Crystal record: RuCo2Ni (P4/mmm)

This crystal was built from FeCo2Ni (P4/mmm; itself made from FePt2Ni by substitution) by replacing Fe by Ru.

Structure relaxed by PBE in the program VASP. Also run on that structure: SCAN (VASP). Relaxed separately: the machine-learned potential MACE-MPA-0.

Computing times, on virtual CPUs of a shared server
Method | k-points | One run
PBE (VASP) | 11×11×11 | 2 min on 1 CPU
SCAN (VASP) | 11×11×11 | 9.2 min on 2 CPUs
MACE-MPA-0 | n/a | under 1 s on 1 CPU
One run is the wall time to compute the 4-atom cell from scratch, at fixed geometry with those k-points, plus any analysis of its bands, orbitals and charges, which differs between methods.

The plasma energy is the unscreened one, from the bands' slopes on the Fermi surface, which was sampled on a fine grid of its own, and not on the k-mesh. It is not the plasmon's energy, which is shifted by transitions between bands. Among metals that have been measured, Drude fits to optical data mostly come within 10% of such values for simple and noble metals. They are up to about 40% lower for transition metals and their compounds, and lower still for strongly correlated ones. The mean over directions is a root mean square. Bulk RuCo2Ni was computed with parallel spins. At its relaxed geometry under PBE, the lower of two antiparallel starts ends about 30 meV per magnetic atom higher, and no other order was tried.

Tetragonal, P4/mmm (No. 123), with a = 3.612 Å, c = 3.580 Å
Ru 1a (0, 0, 0)
Co 2e (0, 1/2, 1/2)
Ni 1c (1/2, 1/2, 0)

Formation energy (eV/atom): PBE gives 0.141, MACE-MPA-0 gives 0.150
Spin moment per atom (μB): PBE gives 1.07, SCAN gives 1.40
Volume per atom (Å³): PBE gives 11.67, MACE-MPA-0 gives 11.77
Drude plasma energy (mean over directions), in eV: PBE gives 5.48

It has no band gap in PBE, and the states at the Fermi level are mainly Co d and Ru d. In Quantum ESPRESSO, PBE gives a spin moment per atom of 1.23 μB.

At 0 K, MACE-MPA-0 finds no imaginary vibration in a supercell of 32 atoms. In PBE it is unstable against its elements.